Relaxed structures from a DFT study of Mo on Al's site in AlF3 (R-3c)

They can include metastable forms and reference structures, such as a clean host or a free molecule. Learned potentials proposed many of the starting structures, and made any amorphous part.

A periodic cell (Al37F114Mo, atomic moments summing to 2.8 μB), relaxed in r2SCAN:
152
Lattice="0 0 -12.4844 7.326 9.8692 4.1615 12.21 -1.4099 -4.1615" pbc="T T T"
F 12.826 0.128 -15.487
Al 12.222 1.478 -14.51
F 6.329 0.326 -13.517
F 11.191 0.351 -13.528
F 8.757 1.055 -13.526
F 11.752 2.858 -13.499
F 13.635 1.146 -13.428
Al 4.881 0.005 -12.485
Al 9.76 -0.002 -12.472
Al 12.211 4.256 -12.465
F 3.432 -0.36 -11.455
F 8.335 3.144 -11.454
F 5.891 3.881 -11.454
F 10.784 -1.06 -11.441
F 8.331 -0.321 -11.417
F 5.286 1.406 -11.434
F 10.191 1.416 -11.447
F 3.438 3.162 -11.438
F 13.226 3.174 -11.439
F 10.774 3.913 -11.435
F 15.666 3.9 -11.441
F 12.639 5.657 -11.435
F 15.595 7.352 -11.407
F 17.895 8.225 -11.327
Al 4.87 2.827 -10.405
Al 9.767 2.827 -10.407
Al 14.658 2.824 -10.4
Al 12.21 7.065 -10.402
Al 17.029 7.027 -10.349
F 2.033 0.002 -9.366
F 6.883 0.008 -9.373
F 11.8 0 -9.366
F 3.861 1.758 -9.363
F 8.748 1.762 -9.368
F 13.648 1.752 -9.36
F 6.303 2.495 -9.371
F 11.213 2.494 -9.391
F 4.444 4.225 -9.355
F 9.339 4.238 -9.367
F 14.217 4.223 -9.354
F 6.315 5.902 -9.401
F 11.187 5.995 -9.373
F 8.731 6.717 -9.353
F 13.634 6.708 -9.353
F 11.783 8.472 -9.368
F 16.07 5.93 -9.337
F 16.61 8.416 -9.267
Al 2.444 1.418 -8.31
Al 7.304 1.423 -8.342
Al 12.204 1.416 -8.335
Al 4.89 5.64 -8.324
Al 9.771 5.644 -8.322
Al 14.63 5.628 -8.304
F 10.708 1.103 -7.38
F 3.456 0.335 -7.285
F 8.286 0.327 -7.308
F 13.225 0.352 -7.279
F 1.016 1.061 -7.279
F 5.881 1.079 -7.292
F 2.882 2.815 -7.255
F 7.742 2.825 -7.293
F 12.619 2.813 -7.282
F 5.901 4.588 -7.273
F 10.773 4.551 -7.291
F 15.645 4.555 -7.273
F 8.345 5.31 -7.278
F 13.201 5.298 -7.275
F 15.059 7.046 -7.277
F 5.298 7.076 -7.294
F 13.21 8.797 -7.279
F 10.255 7.01 -7.245
F 8.35 8.566 -7.165
Al 9.716 0.045 -6.297
Al 0 0 -6.242
Al 4.89 -0.003 -6.245
Al 7.339 4.237 -6.244
Al 12.197 4.222 -6.241
Al 9.821 8.415 -6.187
Al 14.646 8.462 -6.239
F 11.187 -0.106 -5.32
F 6.326 -0.338 -5.205
F 4.477 1.413 -5.207
F 9.28 1.45 -5.239
F 14.238 1.383 -5.191
F 11.191 3.149 -5.207
F 6.335 3.162 -5.21
F 3.891 3.905 -5.211
F 8.763 3.908 -5.194
F 13.635 3.871 -5.212
F 6.918 5.646 -5.203
F 11.794 5.634 -5.192
F 16.654 5.644 -5.229
F 13.655 7.381 -5.192
F 18.52 7.399 -5.205
F 6.311 8.107 -5.206
F 11.251 8.133 -5.176
F 16.08 8.124 -5.2
F 8.828 7.357 -5.105
Mo 12.209 -1.408 -4.163
Al 4.907 2.832 -4.18
Al 9.765 2.815 -4.162
Al 14.646 2.82 -4.16
Al 17.092 7.042 -4.174
Al 7.332 7.044 -4.149
Al 12.233 7.036 -4.143
F 2.926 0.043 -3.217
F 7.753 -0.013 -3.116
F 10.805 1.742 -3.132
F 5.902 1.751 -3.131
F 3.466 2.529 -3.147
F 8.349 2.464 -3.112
F 13.221 2.557 -3.083
F 5.319 4.236 -3.13
F 10.196 4.222 -3.118
F 15.092 4.234 -3.129
F 8.323 5.965 -3.094
F 13.233 5.964 -3.114
F 5.888 6.707 -3.124
F 10.789 6.698 -3.117
F 15.675 6.702 -3.121
F 7.736 8.459 -3.118
F 12.653 8.452 -3.112
F 17.503 8.458 -3.119
Al 2.507 1.433 -2.135
Al 7.326 1.395 -2.083
Al 4.878 5.636 -2.084
Al 9.769 5.633 -2.077
Al 14.666 5.632 -2.08
F 1.641 0.234 -1.157
F 3.942 1.107 -1.077
F 14.251 7.053 -1.051
F 11.205 8.781 -1.068
F 6.897 2.802 -1.049
F 8.762 4.547 -1.05
F 3.87 4.56 -1.043
F 13.645 4.578 -1.03
F 6.31 5.285 -1.045
F 11.201 5.316 -1.031
F 16.098 5.297 -1.046
F 9.345 7.043 -1.038
F 16.104 8.819 -1.03
F 8.752 9.519 -1.044
Al 7.325 4.203 -0.019
Al 9.776 8.461 -0.012
Al 14.655 8.454 0
F 5.901 7.313 0.944
F 7.784 5.601 1.015
F 10.779 7.404 1.041
F 8.345 8.108 1.043
F 13.207 8.133 1.032
Al 7.314 6.981 2.025
F 6.71 8.331 3.003

A periodic cell (Al37F114Mo, charge +2, atomic moments summing to 1 μB), relaxed in r2SCAN:
152
Lattice="0 0 -12.4844 7.326 9.8692 4.1615 12.21 -1.4099 -4.1615" pbc="T T T"
F 12.8 0.024 -15.556
Al 12.19 1.53 -14.47
F 11.198 0.333 -13.566
F 6.303 0.331 -13.534
F 8.756 1.041 -13.537
F 13.614 1.091 -13.489
F 11.726 2.883 -13.484
Al 4.885 -0.005 -12.485
Al 9.757 0.003 -12.469
Al 12.21 4.277 -12.441
F 10.787 -1.057 -11.452
F 3.378 -0.364 -11.471
F 10.199 1.418 -11.458
F 8.331 3.128 -11.469
F 5.887 3.884 -11.473
F 8.326 -0.351 -11.444
F 5.26 1.4 -11.448
F 3.428 3.148 -11.449
F 13.216 3.17 -11.434
F 10.772 3.922 -11.416
F 15.663 3.921 -11.434
F 12.646 5.665 -11.414
F 15.681 7.393 -11.424
F 18.051 8.219 -11.367
Al 4.865 2.835 -10.421
Al 9.756 2.827 -10.412
Al 14.653 2.832 -10.398
Al 12.215 7.067 -10.389
Al 16.992 6.955 -10.294
F 2.018 0.001 -9.402
F 6.867 0.014 -9.398
F 11.805 0.002 -9.358
F 3.851 1.763 -9.375
F 8.742 1.753 -9.374
F 6.296 2.511 -9.395
F 11.186 2.484 -9.366
F 4.452 4.242 -9.373
F 9.321 4.248 -9.374
F 6.32 5.981 -9.383
F 11.174 6.012 -9.355
F 11.77 8.471 -9.359
F 13.657 1.745 -9.349
F 14.197 4.213 -9.336
F 16.055 5.881 -9.314
F 13.636 6.708 -9.336
F 8.709 6.758 -9.334
F 16.67 8.42 -9.331
Al 7.274 1.437 -8.374
Al 2.452 1.419 -8.305
Al 12.207 1.425 -8.343
Al 4.879 5.635 -8.322
Al 9.764 5.635 -8.324
Al 14.603 5.609 -8.274
F 3.454 0.323 -7.297
F 8.233 0.313 -7.333
F 1.019 1.054 -7.289
F 5.863 1.09 -7.311
F 10.746 1.052 -7.314
F 2.864 2.83 -7.277
F 7.744 2.823 -7.312
F 12.604 2.81 -7.272
F 5.906 4.602 -7.285
F 10.76 4.577 -7.268
F 8.336 5.322 -7.288
F 13.182 5.301 -7.253
F 15.062 7.037 -7.271
F 5.32 7.106 -7.3
F 10.175 7.062 -7.257
F 13.188 8.785 -7.271
F 13.218 0.346 -7.248
F 15.631 4.544 -7.25
F 8.246 8.67 -7.231
Al 9.634 0.044 -6.358
Al 7.347 4.234 -6.259
Al 0 0 -6.242
Al 4.896 0.006 -6.247
Al 12.19 4.225 -6.225
Al 14.641 8.453 -6.237
Al 9.902 8.415 -6.126
F 11.29 -0.211 -5.254
F 6.349 -0.325 -5.213
F 4.475 1.423 -5.213
F 9.362 1.396 -5.227
F 14.217 1.353 -5.183
F 11.201 3.137 -5.196
F 6.354 3.158 -5.23
F 3.905 3.915 -5.234
F 8.776 3.883 -5.216
F 13.63 3.857 -5.199
F 6.933 5.649 -5.212
F 11.792 5.636 -5.172
F 16.672 5.629 -5.207
F 8.789 7.407 -5.17
F 13.673 7.369 -5.173
F 18.517 7.405 -5.195
F 6.318 8.113 -5.237
F 11.303 8.146 -5.151
F 16.082 8.136 -5.187
Al 4.933 2.85 -4.209
Al 9.772 2.824 -4.161
Al 14.658 2.824 -4.162
Al 17.084 7.04 -4.179
Al 7.329 7.034 -4.141
Al 12.262 7.022 -4.11
F 2.867 0.04 -3.154
F 10.827 1.701 -3.15
F 3.482 2.579 -3.17
F 7.767 -0.012 -3.124
F 5.901 1.751 -3.148
F 8.363 2.447 -3.129
F 13.217 2.478 -3.101
F 5.339 4.246 -3.148
F 10.215 4.211 -3.11
F 15.084 4.217 -3.111
F 13.24 5.948 -3.089
F 8.35 5.975 -3.118
F 5.879 6.714 -3.135
F 10.795 6.706 -3.11
F 15.685 6.697 -3.109
F 12.669 8.445 -3.086
F 7.731 8.458 -3.126
F 17.518 8.458 -3.082
Al 2.544 1.504 -2.19
Al 7.321 1.392 -2.095
Al 4.883 5.627 -2.086
Al 9.78 5.633 -2.072
Al 14.671 5.624 -2.063
F 1.486 0.239 -1.117
F 3.855 1.066 -1.06
F 6.891 2.794 -1.069
F 8.764 4.537 -1.068
F 6.32 5.288 -1.05
F 3.873 4.538 -1.049
F 13.649 4.575 -1.011
F 11.205 5.331 -1.015
F 16.108 5.311 -1.035
F 9.337 7.041 -1.026
F 14.276 7.059 -1.036
F 11.21 8.81 -1.04
F 16.158 8.823 -1.012
F 8.749 9.516 -1.033
Mo 0 -0.001 -0.004
Al 7.326 4.182 -0.043
Al 9.78 8.456 -0.015
Al 14.651 8.464 0
F 7.811 5.576 1.001
F 5.921 7.368 1.005
F 10.781 7.418 1.053
F 8.339 8.126 1.082
F 13.234 8.128 1.05
Al 7.346 6.93 1.986
F 6.736 8.436 3.072

A periodic cell (Al15F48Mo, charge +3), relaxed in HSE06:
64
Lattice="-4.884 -8.4593 0 -9.768 0 0 -4.884 -2.8198 -8.323" pbc="T T T"
F -11.102 -8.169 -7.358
F -6.91 -5.532 -7.357
F -11.288 -3.221 -7.359
F -14.318 -9.892 -7.276
F -9.139 -9.943 -7.281
F -16.057 -8.033 -7.277
F -13.578 -7.456 -7.28
F -13.805 -4.031 -7.283
F -6.354 -2.945 -7.285
F -8.739 -7.4 -7.223
F -11.804 -5.651 -7.221
F -8.755 -3.87 -7.222
Al -14.65 -8.459 -6.24
Al -9.816 -8.287 -6.121
Al -7.449 -4.36 -6.12
Al -12.033 -4.273 -6.121
F -10.787 -9.526 -5.283
F -5.889 -4.582 -5.283
F -12.619 -2.809 -5.285
F -15.715 -9.468 -5.199
F -13.241 -8.878 -5.202
F -14.99 -7.029 -5.202
F -10.393 -6.95 -5.185
F -8.318 -5.527 -5.183
F -10.588 -4.442 -5.185
F -8.409 -8.765 -5.146
F -13.151 -5.249 -5.145
F -7.735 -2.902 -5.147
Al -14.65 -5.64 -4.163
Al -9.767 -5.64 -4.162
Al -12.208 -1.41 -4.163
Al -7.324 -1.41 -4.163
F -11.796 -8.378 -3.179
F -6.382 -6.03 -3.181
F -11.122 -2.514 -3.179
F -8.945 -6.838 -3.14
F -11.215 -5.754 -3.14
F -9.141 -4.33 -3.14
F -4.542 -4.25 -3.123
F -6.29 -2.402 -3.124
F -3.816 -1.811 -3.127
F -6.913 -8.469 -3.041
F -13.643 -6.697 -3.042
F -8.744 -1.754 -3.043
Al -7.499 -7.006 -2.205
Al -12.085 -6.922 -2.203
Al -9.716 -2.992 -2.204
Al -4.882 -2.82 -2.086
F -10.776 -7.409 -1.103
F -7.726 -5.629 -1.104
F -10.792 -3.878 -1.102
F -13.177 -8.329 -1.043
F -8.243 -8.058 -0.966
F -5.725 -7.247 -1.045
F -12.622 -5.746 -0.968
F -5.953 -3.823 -1.046
F -3.475 -3.246 -1.048
F -8.429 -3.111 -0.968
F -5.213 -1.387 -1.049
F -10.389 -1.337 -1.046
Mo -14.648 -8.458 -0.001
Al -12.208 -4.23 -0.001
Al -7.324 -4.23 -0.001
Al -4.882 0 -0.001

A periodic cell (Al15F48Mo, charge +2, net moment 1 μB), relaxed in HSE06:
64
Lattice="-4.884 -8.4593 0 -9.768 0 0 -4.884 -2.8198 -8.323" pbc="T T T"
F -11.271 -3.211 -7.352
F -14.298 -9.893 -7.281
F -11.129 -8.156 -7.348
F -16.064 -8.062 -7.281
F -13.595 -7.446 -7.287
F -6.909 -5.571 -7.34
F -9.181 -9.859 -7.25
F -8.739 -7.384 -7.241
F -11.803 -5.655 -7.238
F -13.741 -4.003 -7.249
F -8.77 -3.881 -7.237
F -6.367 -3.057 -7.221
Al -14.65 -8.464 -6.246
Al -9.788 -8.356 -6.17
Al -12.082 -4.268 -6.154
Al -7.412 -4.316 -6.161
F -10.79 -9.534 -5.267
F -5.886 -4.59 -5.26
F -12.621 -2.811 -5.273
F -15.702 -9.485 -5.205
F -13.237 -8.865 -5.21
F -15.006 -7.038 -5.21
F -10.313 -6.991 -5.203
F -8.318 -5.45 -5.187
F -13.163 -5.266 -5.154
F -10.645 -4.485 -5.197
F -8.385 -8.768 -5.145
F -7.75 -2.889 -5.146
Al -14.649 -5.644 -4.167
Al -9.766 -5.643 -4.167
Al -12.207 -1.414 -4.167
Al -7.323 -1.414 -4.167
F -11.781 -8.398 -3.188
F -6.368 -6.021 -3.18
F -11.146 -2.52 -3.189
F -6.91 -8.476 -3.062
F -8.887 -6.802 -3.138
F -13.644 -6.698 -3.074
F -11.214 -5.838 -3.147
F -9.218 -4.296 -3.131
F -4.525 -4.249 -3.124
F -6.293 -2.422 -3.124
F -8.741 -1.754 -3.068
F -3.829 -1.803 -3.13
Al -12.119 -6.971 -2.172
Al -7.45 -7.019 -2.18
Al -9.743 -2.931 -2.164
Al -4.88 -2.823 -2.088
F -13.162 -8.232 -1.112
F -10.761 -7.407 -1.097
F -5.79 -7.282 -1.085
F -7.728 -5.632 -1.097
F -10.792 -3.904 -1.093
F -3.467 -3.225 -1.053
F -10.349 -1.429 -1.084
F -5.233 -1.395 -1.054
F -8.26 -8.076 -0.982
F -12.621 -5.716 -0.994
F -5.936 -3.841 -1.047
F -8.402 -3.131 -0.986
Al -12.207 -4.234 -0.006
Al -7.323 -4.234 -0.006
Mo -9.765 -0.004 -0.008
Al -4.881 -0.004 -0.005

A periodic cell (Al15F48Mo, charge +1, net moment 2 μB), relaxed in HSE06:
64
Lattice="-4.884 -8.4593 0 -9.768 0 0 -4.884 -2.8198 -8.323" pbc="T T T"
F -14.275 -9.881 -7.278
F -16.069 -8.073 -7.277
F -11.147 -8.146 -7.329
F -13.607 -7.424 -7.278
F -6.907 -5.583 -7.328
F -11.247 -3.192 -7.33
F -9.2 -9.826 -7.187
F -8.739 -7.366 -7.243
F -11.773 -5.667 -7.242
F -13.674 -4.039 -7.189
F -8.786 -3.887 -7.242
F -6.426 -3.057 -7.191
Al -14.65 -8.459 -6.242
Al -9.774 -8.382 -6.184
Al -12.137 -4.261 -6.184
Al -7.386 -4.275 -6.184
F -15.691 -9.492 -5.207
F -10.791 -9.531 -5.244
F -13.234 -8.846 -5.208
F -15.022 -7.041 -5.206
F -10.272 -7.008 -5.197
F -8.326 -5.392 -5.195
F -5.882 -4.582 -5.246
F -10.699 -4.516 -5.196
F -12.624 -2.806 -5.244
F -8.369 -8.753 -5.131
F -13.159 -5.292 -5.13
F -7.765 -2.873 -5.132
Al -14.65 -5.64 -4.163
Al -9.766 -5.639 -4.162
Al -12.208 -1.41 -4.163
Al -7.324 -1.41 -4.163
F -11.766 -8.406 -3.193
F -6.372 -5.987 -3.196
F -11.162 -2.526 -3.194
F -6.908 -8.473 -3.081
F -8.833 -6.763 -3.13
F -13.649 -6.698 -3.08
F -11.206 -5.887 -3.13
F -9.26 -4.271 -3.128
F -4.509 -4.239 -3.119
F -6.298 -2.433 -3.118
F -3.84 -1.787 -3.119
F -8.741 -1.748 -3.082
Al -12.145 -7.004 -2.141
Al -7.394 -7.018 -2.141
Al -9.757 -2.896 -2.141
Al -4.882 -2.82 -2.083
F -13.106 -8.222 -1.134
F -10.746 -7.392 -1.084
F -5.857 -7.24 -1.137
F -7.758 -5.612 -1.083
F -10.792 -3.913 -1.082
F -10.332 -1.453 -1.138
F -8.285 -8.087 -0.995
F -12.624 -5.696 -0.997
F -5.924 -3.855 -1.047
F -3.463 -3.206 -1.048
F -8.385 -3.133 -0.997
F -5.256 -1.398 -1.047
Al -12.208 -4.23 -0.001
Al -7.324 -4.23 -0.001
Mo -9.766 -0.002 -0.003
Al -4.882 0 -0.001

A periodic cell (Al15F48Mo, net moment 3 μB), relaxed in HSE06:
64
Lattice="-4.884 -8.4593 0 -9.768 0 0 -4.884 -2.8198 -8.323" pbc="T T T"
F -14.268 -9.881 -7.269
F -16.076 -8.083 -7.268
F -11.16 -8.14 -7.321
F -13.615 -7.417 -7.271
F -6.908 -5.596 -7.322
F -11.238 -3.187 -7.324
F -9.152 -9.751 -7.176
F -8.742 -7.322 -7.237
F -11.739 -5.69 -7.236
F -13.637 -4.118 -7.175
F -8.825 -3.91 -7.236
F -6.516 -3.052 -7.176
Al -14.652 -8.46 -6.242
Al -9.759 -8.406 -6.204
Al -12.168 -4.266 -6.203
Al -7.378 -4.249 -6.204
F -15.689 -9.493 -5.205
F -10.794 -9.537 -5.241
F -13.237 -8.843 -5.208
F -15.025 -7.044 -5.207
F -10.249 -7.022 -5.196
F -8.33 -5.366 -5.196
F -5.879 -4.582 -5.242
F -10.724 -4.532 -5.196
F -12.628 -2.801 -5.242
F -8.362 -8.733 -5.103
F -13.149 -5.309 -5.101
F -7.79 -2.876 -5.102
Al -9.768 -5.64 -4.161
Al -4.884 -5.64 -4.161
Al -7.326 -1.411 -4.161
Al -2.442 -1.411 -4.161
F -11.746 -8.404 -3.219
F -6.387 -5.971 -3.221
F -11.174 -2.547 -3.218
F -6.908 -8.479 -3.079
F -13.657 -6.698 -3.079
F -8.812 -6.749 -3.125
F -11.206 -5.915 -3.126
F -9.286 -4.258 -3.125
F -4.51 -4.236 -3.115
F -6.299 -2.437 -3.113
F -3.847 -1.788 -3.116
F -8.742 -1.743 -3.08
Al -12.159 -7.031 -2.118
Al -7.368 -7.015 -2.118
Al -9.777 -2.875 -2.118
Al -4.884 -2.82 -2.08
F -13.02 -8.229 -1.145
F -10.71 -7.37 -1.085
F -5.899 -7.162 -1.146
F -7.797 -5.591 -1.085
F -10.794 -3.959 -1.084
F -5.921 -3.863 -1.05
F -3.46 -3.198 -1.053
F -10.384 -1.53 -1.145
F -5.268 -1.399 -1.052
F -8.298 -8.094 -0.998
F -12.628 -5.685 -0.999
F -8.376 -3.14 -1
Al -7.326 -4.231 0.001
Al -2.442 -4.23 0.001
Al -4.884 -0.001 0.001
Mo -0.001 0.001 0

A periodic cell (Al15F48Mo, charge -1, net moment 2 μB), relaxed in HSE06:
64
Lattice="-4.884 -8.4593 0 -9.768 0 0 -4.884 -2.8198 -8.323" pbc="T T T"
Mo -9.77 -11.276 -8.319
F -14.259 -9.882 -7.265
F -16.075 -8.084 -7.264
F -11.16 -8.139 -7.325
F -13.613 -7.413 -7.267
F -6.907 -5.598 -7.325
F -11.233 -3.18 -7.322
F -9.065 -9.71 -7.154
F -8.742 -7.287 -7.239
F -11.706 -5.705 -7.237
F -8.863 -3.936 -7.237
F -13.631 -4.19 -7.143
F -6.613 -2.989 -7.15
Al -14.649 -8.461 -6.246
Al -9.742 -8.429 -6.224
Al -12.186 -4.268 -6.219
Al -7.366 -4.221 -6.226
F -5.868 -4.577 -5.25
F -15.686 -9.49 -5.212
F -10.791 -9.549 -5.248
F -13.237 -8.845 -5.216
F -15.019 -7.046 -5.212
F -10.23 -7.03 -5.205
F -8.328 -5.346 -5.201
F -10.735 -4.541 -5.2
F -12.632 -2.797 -5.243
F -8.357 -8.71 -5.069
F -13.126 -5.325 -5.066
F -7.814 -2.889 -5.057
Al -14.65 -5.64 -4.163
Al -9.766 -5.64 -4.163
Al -12.208 -1.41 -4.163
Al -7.324 -1.41 -4.163
F -11.718 -8.391 -3.268
F -6.405 -5.955 -3.259
F -11.175 -2.569 -3.257
F -6.9 -8.482 -3.082
F -13.664 -6.702 -3.075
F -8.797 -6.739 -3.125
F -11.203 -5.933 -3.125
F -9.301 -4.25 -3.121
F -4.512 -4.233 -3.113
F -6.295 -2.434 -3.109
F -3.845 -1.789 -3.114
F -8.74 -1.73 -3.077
Al -12.166 -7.057 -2.1
Al -7.346 -7.011 -2.106
Al -9.789 -2.851 -2.102
Al -4.882 -2.818 -2.079
F -12.918 -8.291 -1.176
F -5.9 -7.089 -1.182
F -10.465 -1.57 -1.172
F -10.669 -7.344 -1.088
F -7.826 -5.574 -1.089
F -10.79 -3.992 -1.087
F -5.919 -3.865 -1.059
F -3.457 -3.195 -1.062
F -5.272 -1.397 -1.061
F -8.299 -8.099 -1.004
F -12.624 -5.682 -1.001
F -8.372 -3.139 -1
Al -12.208 -4.23 -0.001
Al -7.324 -4.23 -0.001
Al -4.881 0 -0.001

A periodic cell (Al15F48Mo, charge +3), relaxed in DD-RSH-CAM:
64
Lattice="-4.884 -8.4593 0 -9.768 0 0 -4.884 -2.8198 -8.323" pbc="T T T"
F -11.032 -8.074 -7.378
F -7.027 -5.52 -7.377
F -11.241 -3.329 -7.38
F -14.471 -9.891 -7.281
F -9.238 -9.934 -7.291
F -15.979 -7.901 -7.282
F -13.503 -7.59 -7.285
F -13.749 -3.95 -7.293
F -6.312 -3.035 -7.294
F -8.664 -7.491 -7.191
F -11.922 -5.671 -7.189
F -8.714 -3.759 -7.19
Al -14.65 -8.459 -6.242
Al -9.808 -8.287 -6.121
Al -7.453 -4.353 -6.121
Al -12.037 -4.28 -6.121
F -10.865 -9.439 -5.312
F -5.925 -4.692 -5.313
F -12.505 -2.786 -5.314
F -15.793 -9.333 -5.201
F -13.319 -9.013 -5.203
F -14.833 -7.029 -5.205
F -10.299 -6.955 -5.182
F -8.359 -5.443 -5.18
F -10.638 -4.519 -5.181
F -8.486 -8.858 -5.118
F -13.193 -5.136 -5.116
F -7.617 -2.922 -5.119
Al -14.65 -5.64 -4.163
Al -9.766 -5.64 -4.162
Al -12.208 -1.41 -4.163
Al -7.324 -1.41 -4.163
F -11.915 -8.358 -3.207
F -6.339 -6.144 -3.21
F -11.045 -2.421 -3.207
F -8.893 -6.76 -3.143
F -11.173 -5.837 -3.145
F -9.233 -4.324 -3.143
F -4.698 -4.25 -3.121
F -6.213 -2.266 -3.122
F -3.738 -1.946 -3.125
F -7.026 -8.493 -3.011
F -13.607 -6.587 -3.013
F -8.666 -1.84 -3.014
Al -7.494 -7 -2.204
Al -12.08 -6.927 -2.204
Al -9.724 -2.992 -2.204
Al -4.882 -2.82 -2.084
F -10.818 -7.521 -1.135
F -7.609 -5.609 -1.137
F -10.868 -3.787 -1.134
F -13.22 -8.241 -1.033
F -5.782 -7.329 -1.035
F -6.029 -3.689 -1.04
F -3.553 -3.378 -1.043
F -5.06 -1.389 -1.044
F -10.291 -1.345 -1.036
F -8.291 -7.951 -0.945
F -12.505 -5.759 -0.948
F -8.499 -3.205 -0.947
Mo -4.883 -8.458 -0.001
Al -12.208 -4.23 -0.001
Al -7.324 -4.23 -0.001
Al -4.882 0 -0.001

A periodic cell (Al15F48Mo, charge +2, net moment 1 μB), relaxed in DD-RSH-CAM:
64
Lattice="-4.884 -8.4593 0 -9.768 0 0 -4.884 -2.8198 -8.323" pbc="T T T"
F -11.061 -8.057 -7.365
F -7.024 -5.558 -7.363
F -11.222 -3.317 -7.369
F -14.445 -9.891 -7.284
F -9.293 -9.857 -7.255
F -15.988 -7.934 -7.284
F -13.521 -7.575 -7.292
F -13.678 -3.897 -7.261
F -8.665 -7.476 -7.212
F -11.925 -5.668 -7.212
F -8.731 -3.773 -7.21
F -6.332 -3.139 -7.228
Al -14.65 -8.464 -6.247
Al -9.782 -8.357 -6.169
Al -12.078 -4.274 -6.151
Al -7.409 -4.303 -6.169
F -10.863 -9.445 -5.29
F -5.926 -4.699 -5.283
F -12.507 -2.791 -5.299
F -15.776 -9.355 -5.205
F -13.311 -8.994 -5.212
F -14.854 -7.037 -5.213
F -10.214 -6.995 -5.199
F -8.363 -5.355 -5.187
F -10.697 -4.567 -5.189
F -8.458 -8.864 -5.122
F -13.212 -5.149 -5.135
F -7.631 -2.904 -5.12
Al -14.65 -5.644 -4.167
Al -9.765 -5.644 -4.167
Al -12.207 -1.414 -4.167
Al -7.323 -1.414 -4.167
F -11.899 -8.383 -3.214
F -6.321 -6.138 -3.199
F -11.073 -2.425 -3.212
F -8.834 -6.721 -3.144
F -13.604 -6.588 -3.051
F -11.168 -5.933 -3.146
F -9.317 -4.292 -3.134
F -4.676 -4.25 -3.122
F -6.219 -2.294 -3.122
F -3.755 -1.933 -3.13
F -7.025 -8.497 -3.036
F -8.668 -1.843 -3.045
Al -12.123 -6.984 -2.165
Al -7.452 -7.015 -2.182
Al -9.749 -2.93 -2.164
Al -4.881 -2.823 -2.087
F -13.197 -8.149 -1.105
F -10.799 -7.514 -1.123
F -5.852 -7.388 -1.074
F -7.607 -5.62 -1.123
F -10.866 -3.812 -1.122
F -10.237 -1.432 -1.077
F -8.309 -7.971 -0.965
F -12.506 -5.729 -0.971
F -6.01 -3.712 -1.042
F -3.543 -3.354 -1.05
F -8.47 -3.231 -0.969
F -5.086 -1.396 -1.05
Mo -14.653 -8.461 -0.012
Al -12.207 -4.234 -0.005
Al -7.323 -4.234 -0.006
Al -4.881 -0.004 -0.005

A periodic cell (Al15F48Mo, charge +1, net moment 2 μB), relaxed in DD-RSH-CAM:
64
Lattice="-4.884 -8.4593 0 -9.768 0 0 -4.884 -2.8198 -8.323" pbc="T T T"
Mo -9.765 -11.275 -8.322
F -11.198 -3.299 -7.351
F -14.421 -9.881 -7.28
F -11.077 -8.05 -7.35
F -15.996 -7.949 -7.28
F -13.536 -7.549 -7.281
F -7.025 -5.571 -7.349
F -9.299 -9.82 -7.184
F -8.669 -7.457 -7.218
F -11.888 -5.683 -7.216
F -13.62 -3.954 -7.183
F -8.743 -3.781 -7.216
F -6.379 -3.149 -7.185
Al -14.65 -8.459 -6.243
Al -9.772 -8.383 -6.183
Al -12.138 -4.263 -6.183
Al -7.388 -4.274 -6.182
F -10.862 -9.437 -5.261
F -5.927 -4.692 -5.263
F -12.505 -2.789 -5.264
F -15.765 -9.366 -5.208
F -13.306 -8.973 -5.209
F -14.876 -7.039 -5.21
F -10.174 -7.01 -5.195
F -8.373 -5.308 -5.192
F -10.747 -4.599 -5.195
F -8.442 -8.847 -5.108
F -13.205 -5.181 -5.107
F -7.648 -2.89 -5.108
Al -14.65 -5.64 -4.163
Al -9.766 -5.64 -4.163
Al -12.208 -1.41 -4.163
Al -7.324 -1.41 -4.163
F -11.884 -8.39 -3.217
F -6.327 -6.099 -3.219
F -11.089 -2.431 -3.216
F -7.027 -8.491 -3.061
F -8.784 -6.681 -3.131
F -13.604 -6.587 -3.062
F -11.158 -5.971 -3.133
F -9.357 -4.27 -3.131
F -4.656 -4.24 -3.115
F -6.226 -2.307 -3.116
F -3.767 -1.914 -3.118
F -8.669 -1.842 -3.064
Al -12.144 -7.006 -2.143
Al -7.394 -7.016 -2.142
Al -9.76 -2.897 -2.143
Al -4.882 -2.82 -2.082
F -13.153 -8.132 -1.141
F -10.789 -7.499 -1.11
F -5.912 -7.326 -1.142
F -7.644 -5.596 -1.11
F -10.863 -3.821 -1.107
F -10.231 -1.459 -1.141
F -8.333 -7.98 -0.975
F -12.507 -5.708 -0.977
F -5.996 -3.73 -1.044
F -3.536 -3.33 -1.046
F -8.455 -3.229 -0.976
F -5.111 -1.398 -1.046
Al -12.208 -4.23 -0.001
Al -7.324 -4.23 -0.001
Al -4.882 0 -0.001
